Relaxed structures: InGaF6

One point defect at a time was put into InGaF6: In vacancy; Ga-on-In antisite; H interstitial. The perfect cell has 48 atoms. Its lattice was held, and the atoms relaxed.

InGaF6 (P-31c), relaxed in r2SCAN:
{"group": "P-31c", "cell": {"a": 4.991, "c": 9.335}, "sites": [["F", "12i", 0.0145, 0.3153, 0.6179], ["Ga", "2b", 0, 0, 0], ["In", "2d", "1/3", "2/3", 0.75]]}

InGaF6 (P-31c), relaxed in PBEsol:
{"group": "P-31c", "cell": {"a": 5.032, "c": 9.335}, "sites": [["F", "12i", 0.0172, 0.3162, 0.6179], ["Ga", "2b", 0, 0, 0], ["In", "2d", "1/3", "2/3", 0.75]]}

A neutral In vacancy in InGaF6 (P-31c), 48-atom cell, spin-polarized, relaxed in r2SCAN:
{"group": "R32", "cell": {"a": 8.645, "c": 28.006}, "sites": [["F", "18f", 0.0713, 0.8473, 0.5314], ["F", "18f", 0.0811, 0.5429, 0.7157], ["F", "18f", 0.0886, 0.5595, 0.3754], ["F", "18f", 0.0975, 0.5552, 0.0462], ["F", "18f", 0.0979, 0.8858, 0.2129], ["F", "18f", 0.1012, 0.8736, 0.8771], ["Ga", "18f", 0.0012, 0.6615, 0.9139], ["In", "6c", 0, 0, 0.1653], ["In", "9d", 0, 0.3358, 0]]}

A neutral In vacancy in InGaF6 (P-31c), 48-atom cell, spin-polarized, relaxed in PBEsol:
{"group": "R32", "cell": {"a": 8.716, "c": 28.006}, "sites": [["F", "18f", 0.0696, 0.8449, 0.5316], ["F", "18f", 0.0797, 0.5416, 0.7157], ["F", "18f", 0.0873, 0.5581, 0.3753], ["F", "18f", 0.0955, 0.5545, 0.0461], ["F", "18f", 0.096, 0.8853, 0.2129], ["F", "18f", 0.1014, 0.875, 0.8773], ["Ga", "18f", 0.0021, 0.6627, 0.914], ["In", "6c", 0, 0, 0.1651], ["In", "9d", 0, 0.3363, 0]]}

A neutral Ga-on-In antisite in InGaF6 (P-31c), 48-atom cell, relaxed in r2SCAN:
{"group": "R32", "cell": {"a": 8.645, "c": 28.006}, "sites": [["F", "18f", 0.0842, 0.8797, 0.5408], ["F", "18f", 0.0853, 0.8619, 0.8757], ["F", "18f", 0.0876, 0.5572, 0.3774], ["F", "18f", 0.0896, 0.5486, 0.7134], ["F", "18f", 0.0992, 0.5576, 0.0438], ["F", "18f", 0.1005, 0.8771, 0.2118], ["Ga", "3b", 0, 0, 0.5], ["Ga", "18f", 0.0007, 0.6751, 0.418], ["In", "6c", 0, 0, 0.1677], ["In", "9d", 0, 0.3333, 0]]}

A neutral Ga-on-In antisite in InGaF6 (P-31c), 48-atom cell, relaxed in PBEsol:
{"group": "R32", "cell": {"a": 8.716, "c": 28.006}, "sites": [["F", "18f", 0.0831, 0.8794, 0.541], ["F", "18f", 0.084, 0.8618, 0.8757], ["F", "18f", 0.0861, 0.5558, 0.3774], ["F", "18f", 0.0882, 0.5476, 0.7134], ["F", "18f", 0.0976, 0.5566, 0.0438], ["F", "18f", 0.0989, 0.8766, 0.2118], ["Ga", "3b", 0, 0, 0.5], ["Ga", "18f", 0.0007, 0.6749, 0.418], ["In", "6c", 0, 0, 0.1677], ["In", "9d", 0, 0.3332, 0]]}

A neutral H interstitial in InGaF6 (P-31c), 48-atom cell, relaxed in r2SCAN:
{"group": "P-1", "cell": {"a": 8.645, "b": 8.645, "c": 10.586, "alpha": 114.1, "beta": 90.0, "gamma": 120.0}, "sites": [["F", "2i", 0.0587, 0.3124, 0.3836], ["F", "2i", 0.0703, 0.6246, 0.3799], ["F", "2i", 0.0873, 0.9783, 0.3769], ["F", "2i", 0.0942, 0.359, 0.1194], ["F", "2i", 0.1033, 0.0093, 0.1204], ["F", "2i", 0.1207, 0.7123, 0.1181], ["F", "2i", 0.2163, 0.9554, 0.8807], ["F", "2i", 0.2292, 0.6546, 0.8787], ["F", "2i", 0.2453, 0.6771, 0.618], ["F", "2i", 0.2538, 0.3132, 0.8823], ["F", "2i", 0.2615, 0.3364, 0.6088], ["F", "2i", 0.2648, 0.0353, 0.6155], ["F", "2i", 0.3992, 0.285, 0.3751], ["F", "2i", 0.4009, 0.9833, 0.3803], ["F", "2i", 0.4263, 0.6546, 0.3835], ["F", "2i", 0.4311, 0.0228, 0.0931], ["F", "2i", 0.4357, 0.6805, 0.1184], ["F", "2i", 0.4451, 0.374, 0.1192], ["Ga", "1e", 0.5, 0.5, 0], ["Ga", "1g", 0, 0.5, 0.5], ["Ga", "2i", 0.1478, 0.8199, 0.9922], ["Ga", "2i", 0.3311, 0.1589, 0.4953], ["H", "1d", 0.5, 0, 0], ["In", "2i", 0.082, 0.0007, 0.7468], ["In", "2i", 0.2587, 0.6712, 0.2542], ["In", "2i", 0.4043, 0.6453, 0.7407]]}

A neutral H interstitial in InGaF6 (P-31c), 48-atom cell, relaxed in PBEsol:
{"group": "P-1", "cell": {"a": 8.716, "b": 8.716, "c": 10.605, "alpha": 114.26, "beta": 90.0, "gamma": 120.0}, "sites": [["F", "2i", 0.0573, 0.3113, 0.3835], ["F", "2i", 0.0714, 0.6243, 0.3798], ["F", "2i", 0.0875, 0.9799, 0.3768], ["F", "2i", 0.0942, 0.3603, 0.1197], ["F", "2i", 0.1022, 0.0079, 0.1204], ["F", "2i", 0.1219, 0.7126, 0.1182], ["F", "2i", 0.2151, 0.9548, 0.8806], ["F", "2i", 0.2302, 0.6555, 0.8788], ["F", "2i", 0.245, 0.676, 0.6181], ["F", "2i", 0.2541, 0.3117, 0.8826], ["F", "2i", 0.2632, 0.338, 0.6086], ["F", "2i", 0.2636, 0.0359, 0.6156], ["F", "2i", 0.3996, 0.9821, 0.3802], ["F", "2i", 0.4005, 0.2839, 0.3742], ["F", "2i", 0.4264, 0.656, 0.3836], ["F", "2i", 0.4311, 0.024, 0.0933], ["F", "2i", 0.4345, 0.6789, 0.1187], ["F", "2i", 0.4473, 0.3745, 0.1197], ["Ga", "1e", 0.5, 0.5, 0], ["Ga", "1g", 0, 0.5, 0.5], ["Ga", "2i", 0.1476, 0.8193, 0.992], ["Ga", "2i", 0.3311, 0.159, 0.4952], ["H", "1d", 0.5, 0, 0], ["In", "2i", 0.082, 0.0006, 0.747], ["In", "2i", 0.2588, 0.6714, 0.2543], ["In", "2i", 0.4038, 0.6453, 0.7407]]}
